Computed properties of Cs4AuI2Cl (P-1)

Cs4AuI2Cl was derived from Rb4AuI2Cl (P2/m) by rearranging the I and Au atoms into a pattern of space group P-1, then replacing Rb by Cs.

VASP relaxed the cell in r2SCAN, with PBE PAW potentials (Cl, I, Cs_sv, Au), a 450 eV cutoff, Gaussian smearing of 0.02 eV. A copy was also relaxed with PBEsol (GPAW).

Computing times, on virtual CPUs of a shared Intel Xeon server
Method | k-points | One run
r2SCAN (VASP) | 4×4×4 | not given
r2SCAN (GPAW) | 4×4×4 | 67 min on 8 CPUs
PBEsol (GPAW) | 4×4×4 | 8.1 min on 8 CPUs
SCAN+rVV10 (VASP) | 4×4×4 | not given
DD-r2SCANH (VASP) | 2×2×2 | not given
HSE06 (VASP) | 2×2×2 | not given
One run is the wall time to compute the 16-atom cell from scratch, at fixed geometry with those k-points, plus any analysis of its bands, orbitals and charges, which differs between methods. One run of DD-r2SCANH (VASP) leaves out the run for its permittivity.

Spin-orbit coupling is left out of the properties listed below, though the crystal holds I. The formation energy's elemental references include the I2 molecule.

{"space_group": "P-1 (No. 2)", "abc_angstrom": [10.584, 10.597, 10.598], "angles": [60.1, 60.06, 60.07], "sites": [["Cl", "1f", 0.5, 0, 0.5], ["Cl", "1b", 0, 0, 0.5], ["Cs", "2i", 0.2599, 0.2311, 0.2582], ["Cs", "2i", 0.745, 0.2355, 0.2645], ["Cs", "2i", 0.2669, 0.2331, 0.7455], ["Cs", "2i", 0.2501, 0.7617, 0.2499], ["I", "1c", 0, 0.5, 0], ["Au", "1e", 0.5, 0.5, 0], ["I", "1g", 0, 0.5, 0.5], ["I", "1h", 0.5, 0.5, 0.5], ["I", "1a", 0, 0, 0], ["Au", "1d", 0.5, 0, 0]]}

Band gap (eV): r2SCAN gives 3.65, PBEsol gives 3.31
Formation energy (eV/atom): r2SCAN gives −1.563, PBEsol gives −1.380
Volume per atom (Å³): r2SCAN gives 52.63, PBEsol gives 49.88

In r2SCAN the gap is nearly direct; the valence edge is mainly Au s. The hybrid DD-r2SCANH in the program VASP disagrees on the band gap, giving 5.15 eV.

At 0 K, the machine-learned potential PET-MAD-S 1.6 finds no imaginary vibration at the zone centre.